Crystal record: BaSrGa2Cl10 (Imm2)

BaSrGa2Cl10 was built from BaBF5 (Amm2) by replacing 50% of the Ba by Sr in an ordered pattern, then replacing B by Ga, then replacing F by Cl.

VASP relaxed the cell in r2SCAN, with PBE PAW potentials (Cl, Ga_d, Sr_sv, Ba_sv_GW), a 520 eV cutoff, Gaussian smearing of 0.02 eV. That geometry also served for the hybrid HSE06 (VASP). A copy was also relaxed with PBEsol (GPAW).

Computing times, on virtual CPUs of a shared Intel Xeon server
Method | k-points | One run
r2SCAN (VASP) | 5×5×5 | not given
r2SCAN (GPAW) | 5×5×5 | 42 min on 8 CPUs
PBEsol (GPAW) | 5×5×5 | 4.8 min on 8 CPUs
HSE06 (VASP) | 3×3×3 | not given
One run is the wall time to compute the 14-atom cell from scratch, at fixed geometry with those k-points, plus any analysis of its bands, orbitals and charges, which differs between methods.

An atom moved by 1.5 Å as the cell relaxed, so its bonds may not be those that it was built with. The cell's proportions changed by 28% as it relaxed. A machine-learned potential finds that this structure, once disturbed, distorts and gains at least 168 meV per atom.

The crystal is orthorhombic (Imm2). Its primitive cell in fractional coordinates:
a, b, c = 6.607, 10.092, 10.092 Å; α, β, γ = 144.69°, 109.11°, 70.89°
Ga 0.7506 0.0024 0.5035
Ga 0.2494 0.5035 0.0024
Cl 0 0.2944 0.2944
Cl 0.5 0.7552 0.7552
Cl 0.8569 0.0919 0.8057
Cl 0.3521 0.1971 0.9013
Cl 0.6479 0.9013 0.1971
Cl 0.1431 0.8057 0.0919
Cl 0.059 0.6941 0.3087
Cl 0.4444 0.3087 0.6941
Cl 0.5556 0.6941 0.3087
Cl 0.941 0.3087 0.6941
Sr 0 0.7608 0.7608
Ba 0.5 0.2715 0.2715

Method | Band gap (eV) | Formation energy (eV/atom) | Volume per atom (Å³) | Harmonic-mean electron mass (m_e)
r2SCAN | 2.94 | −1.799 | 26.09 | 0.675
HSE06 | 3.79 | n/a | n/a | n/a
PBEsol | 2.28 | −1.622 | 25.49 | 0.586

In r2SCAN the gap is nearly direct; the valence edge is mainly Cl p; the conduction edge is mainly Ga s and Cl p. The machine-learned potential SevenNet-l3i5 has no result, as its cell changes shape by over a third as it relaxes.